Crystal record: Cs2NbI6 (Fm-3m)

The starting structure is a calculated one, made by putting other elements into a structure from the Materials Project or the Crystallography Open Database and relaxing it with the learned potential PET-OMat.

Method
We optimised the atoms and lattice with plane-wave r2SCAN in VASP, keeping the symmetry. For comparison we relaxed it with PBEsol (VASP) and the machine-learned potential PET-OMAD-S.

Computing times, on virtual CPUs of a shared Intel Xeon server
Method | k-points | One run
r2SCAN (VASP) | 5×5×5 | not given
r2SCAN (GPAW) | 5×5×5 | 11 min on 8 CPUs
PBEsol (VASP) | 5×5×5 | not given
SCAN+rVV10 (VASP) | 5×5×5 | not given
PET-OMAD-S | n/a | under 1 s on 1 CPU
PBEsol+DMFT (w2dynamics) | 6×6×6 | not given
One run is the wall time to compute the 9-atom cell from scratch, at fixed geometry with those k-points, plus any analysis of its bands, orbitals and charges, which differs between methods. DMFT's k-points and times are for primitive cells, which can have fewer atoms, and one run covers its bands and all the iterations of its loop.

The formation energy's elemental references include the I2 molecule. The density of states is a broadened average over interpolated bands, and can be 20% or more from the value at the Fermi level itself. A review of the runs doubts the density of states and band gap from PBEsol (VASP), r2SCAN (VASP) and SCAN+rVV10 (VASP), as a missing or small moment may come from starting with too little spin, or none.

Structure
The crystal is cubic, Fm-3m (No. 225), with a = 11.654 Å. Its sites are Nb 4a (0, 0, 0); I 24e (0, 0, 0.2410); Cs 8c (1/4, 1/4, 1/4).

Properties
Property | r2SCAN | PBEsol | PET-OMAD-S
Formation energy (eV/atom) | −1.297 | −1.172 | −1.126
Volume per atom (Å³) | 43.96 | 40.56 | 40.10
Bulk modulus (GPa) | n/a | 12 | 12
Density of states at E_F (states/eV per atom) | 1.16 | 0.97 | n/a
Shear modulus (GPa) | n/a | 7 | 7
Debye temperature from elasticity (K) | n/a | 109 | 113
Highest phonon at Γ (cm⁻¹) | n/a | 184 | 182

It has no band gap in r2SCAN, and the states at the Fermi level are mainly Nb d. The hybrid HSE06 in the program VASP has no result, as it failed a test of convergence. Dynamical mean-field theory (PBEsol+DMFT in w2dynamics; U = 3.1 eV and J = 0.48 eV on Nb d; a static U of 3 eV on I p) describes the paramagnet at 600 K. Such results depend on U and J, and some true Mott insulators stay metals. The paramagnet is a bad metal, in which d electrons of Nb scatter too strongly to form quasiparticles, so it has no mass enhancement. It has unscreened d moments of up to 1.0 μB.

Stability
At 0 K, PBEsol finds no imaginary vibration at the zone centre.